Relaxed structures: GeSi15

Biaxial strain was applied to GeSi15 in the (010) plane. Positive strain is tensile. Indices refer to the conventional cell of the ordered crystal (Amm2). On the cubic axes of the simpler crystal in which Si and Ge aren't told apart, (010) is of the type {110}. The atoms and the rest of the lattice relaxed, so that the only stress is the imposed one.

GeSi15 (Amm2), +0.5% biaxial strain in the (010) plane, relaxed in r2SCAN (VASP):
{"group": "Amm2", "cell": {"a": 7.755, "b": 7.694, "c": 10.949}, "sites": [["Ge", "2a", 0, 0, 0.7498], ["Si", "2a", 0, 0, 0.2499], ["Si", "2b", 0.5, 0, 0.2497], ["Si", "2b", 0.5, 0, 0.7496], ["Si", "4c", 0.25, 0, 0.1253], ["Si", "4c", 0.2536, 0, 0.6239], ["Si", "4d", 0, 0.2468, 0.3771], ["Si", "4e", 0.5, 0.2496, 0.8747], ["Si", "8f", 0.2509, 0.25, 0.4998]]}

GeSi15 (Amm2), +0.5% biaxial strain in the (010) plane, relaxed in PBEsol (GPAW):
{"group": "Amm2", "cell": {"a": 7.761, "b": 7.694, "c": 10.951}, "sites": [["Ge", "2a", 0, 0, 0.7497], ["Si", "2a", 0, 0, 0.2498], ["Si", "2b", 0.5, 0, 0.2497], ["Si", "2b", 0.5, 0, 0.7496], ["Si", "4c", 0.2501, 0, 0.1254], ["Si", "4c", 0.254, 0, 0.6238], ["Si", "4d", 0, 0.2465, 0.3773], ["Si", "4e", 0.5, 0.2496, 0.8747], ["Si", "8f", 0.2511, 0.25, 0.9997]]}

GeSi15 (Amm2), +1% biaxial strain in the (010) plane, relaxed in r2SCAN (VASP):
{"group": "Amm2", "cell": {"a": 7.794, "b": 7.677, "c": 11.004}, "sites": [["Ge", "2a", 0, 0, 0.7495], ["Si", "2a", 0, 0, 0.2497], ["Si", "2b", 0.5, 0, 0.2495], ["Si", "2b", 0.5, 0, 0.7494], ["Si", "4c", 0.25, 0, 0.1255], ["Si", "4c", 0.2536, 0, 0.6241], ["Si", "4d", 0, 0.2468, 0.3773], ["Si", "4e", 0.5, 0.2496, 0.8749], ["Si", "8f", 0.2509, 0.25, 0.9996]]}

GeSi15 (Amm2), +1% biaxial strain in the (010) plane, relaxed in PBEsol (GPAW):
{"group": "Amm2", "cell": {"a": 7.8, "b": 7.675, "c": 11.006}, "sites": [["Ge", "2a", 0, 0, 0.7494], ["Si", "2a", 0, 0, 0.2496], ["Si", "2b", 0.5, 0, 0.2495], ["Si", "2b", 0.5, 0, 0.7494], ["Si", "4c", 0.2501, 0, 0.1256], ["Si", "4c", 0.254, 0, 0.624], ["Si", "4d", 0, 0.2465, 0.3776], ["Si", "4e", 0.5, 0.2496, 0.8749], ["Si", "8f", 0.251, 0.2499, 0.9995]]}

GeSi15 (Amm2), +1.5% biaxial strain in the (010) plane, relaxed in r2SCAN (VASP):
{"group": "Amm2", "cell": {"a": 7.833, "b": 7.661, "c": 11.058}, "sites": [["Ge", "2a", 0, 0, 0.7493], ["Si", "2a", 0, 0, 0.2496], ["Si", "2b", 0.5, 0, 0.2493], ["Si", "2b", 0.5, 0, 0.7492], ["Si", "4c", 0.25, 0, 0.1257], ["Si", "4c", 0.2536, 0, 0.6243], ["Si", "4d", 0, 0.2468, 0.3775], ["Si", "4e", 0.5, 0.2496, 0.8751], ["Si", "8f", 0.2509, 0.25, 0.9994]]}

GeSi15 (Amm2), +1.5% biaxial strain in the (010) plane, relaxed in PBEsol (GPAW):
{"group": "Amm2", "cell": {"a": 7.839, "b": 7.657, "c": 11.06}, "sites": [["Ge", "2a", 0, 0, 0.7492], ["Si", "2a", 0, 0, 0.2495], ["Si", "2b", 0.5, 0, 0.2493], ["Si", "2b", 0.5, 0, 0.7491], ["Si", "4c", 0.25, 0, 0.1259], ["Si", "4c", 0.254, 0, 0.6242], ["Si", "4d", 0, 0.2465, 0.3778], ["Si", "4e", 0.5, 0.2495, 0.8751], ["Si", "8f", 0.251, 0.2499, 0.9993]]}

GeSi15 (Amm2), +1.5% biaxial strain in the (010) plane, other dimensions held, relaxed in r2SCAN (VASP):
{"group": "Amm2", "cell": {"a": 7.833, "b": 7.711, "c": 11.058}, "sites": [["Ge", "2a", 0, 0, 0.7496], ["Si", "2a", 0, 0, 0.2497], ["Si", "2b", 0.5, 0, 0.2495], ["Si", "2b", 0.5, 0, 0.7494], ["Si", "4c", 0.25, 0, 0.1255], ["Si", "4c", 0.2536, 0, 0.6241], ["Si", "4d", 0, 0.2468, 0.3773], ["Si", "4e", 0.5, 0.2496, 0.8749], ["Si", "8f", 0.2509, 0.25, 0.4996]]}

GeSi15 (Amm2), +1.5% biaxial strain in the (010) plane, other dimensions held, relaxed in PBEsol (GPAW):
{"group": "Amm2", "cell": {"a": 7.839, "b": 7.716, "c": 11.06}, "sites": [["Ge", "2a", 0, 0, 0.7495], ["Si", "2a", 0, 0, 0.2497], ["Si", "2b", 0.5, 0, 0.2495], ["Si", "2b", 0.5, 0, 0.7494], ["Si", "4c", 0.2501, 0, 0.1256], ["Si", "4c", 0.254, 0, 0.6239], ["Si", "4d", 0, 0.2465, 0.3775], ["Si", "4e", 0.5, 0.2496, 0.8749], ["Si", "8f", 0.251, 0.25, 0.9995]]}
